Relaxed structures: LaScO3

In LaScO3, a fraction x of the Sc atoms was replaced by Y. Every composition used one cell of 10 atoms with 2 of these sites, and the atoms and the lattice relaxed.

LaScO3 (P-6m2), relaxed in HSE06 (VASP):
{"group": "P-6m2", "cell": {"a": 5.963, "c": 3.007}, "sites": [["La", "1d", "1/3", "2/3", 0.5], ["O", "3j", 0.5145, 0.0291, 0], ["Sc", "1f", "2/3", "1/3", 0.5]]}

La2YScO6 (P-6m2), relaxed in HSE06 (VASP):
{"group": "P-6m2", "cell": {"a": 6.051, "c": 6.152}, "sites": [["La", "1c", "1/3", "2/3", 0], ["La", "1d", "1/3", "2/3", 0.5], ["O", "6n", 0.511, 0.022, 0.2565], ["Sc", "1f", "2/3", "1/3", 0.5], ["Y", "1e", "2/3", "1/3", 0]]}

La2YScO6 (P-6m2), relaxed in PBEsol (Quantum ESPRESSO):
{"group": "P-6m2", "cell": {"a": 6.03, "c": 6.13}, "sites": [["La", "1c", "1/3", "2/3", 0], ["La", "1d", "1/3", "2/3", 0.5], ["O", "6n", 0.5113, 0.0227, 0.2569], ["Sc", "1f", "2/3", "1/3", 0.5], ["Y", "1e", "2/3", "1/3", 0]]}
